NaCu4Se4 (P-3m1)

This crystal was modelled from NaCu4S4 (P-3m1) by replacing S by Se.

Structure relaxed by r2SCAN in the program VASP. Relaxed separately: PBEsol (VASP) and the machine-learned potential PET-OMat-S.

Computing times, on virtual CPUs of a shared Intel Xeon server
Method | k-points | One run
r2SCAN (VASP) | 10×10×3 | not given
r2SCAN (GPAW) | 10×10×3 | 7.8 min on 8 CPUs
PBEsol (VASP) | 10×10×3 | not given
SCAN (GPAW) | 10×10×3 | 8.6 min on 8 CPUs
PET-OMat-S | n/a | under 1 s on 1 CPU
One run is the wall time to compute the 9-atom cell from scratch, at fixed geometry with those k-points, plus any analysis of its bands, orbitals and charges, which differs between methods.

A machine-learned potential finds that this structure, once disturbed, distorts and gains at least 5 meV per atom. The density of states is a broadened average over interpolated bands, and can be 20% or more from the value at the Fermi level itself.

Method | Formation energy (eV/atom) | Volume per atom (Å³) | Density of states within 0.4 eV of E_F (states/eV per atom)
r2SCAN | −0.398 | 19.39 | 0.28
PBEsol | −0.299 | 18.84 | 0.30
PET-OMat-S | −0.302 | 19.81 | n/a

It has no band gap in r2SCAN, and the states at the Fermi level are mainly Cu d and Se p.

At 0 K, PET-OMat-S finds it unstable against strain.

Trigonal, P-3m1 (No. 164), with a = 3.993 Å, c = 12.640 Å
Na 1b (0, 0, 1/2)
Se 2c (0, 0, 0.0951), 2d (1/3, 2/3, 0.3464)
Cu 2d (1/3, 2/3, 0.1528), 2d (2/3, 1/3, 0.3095)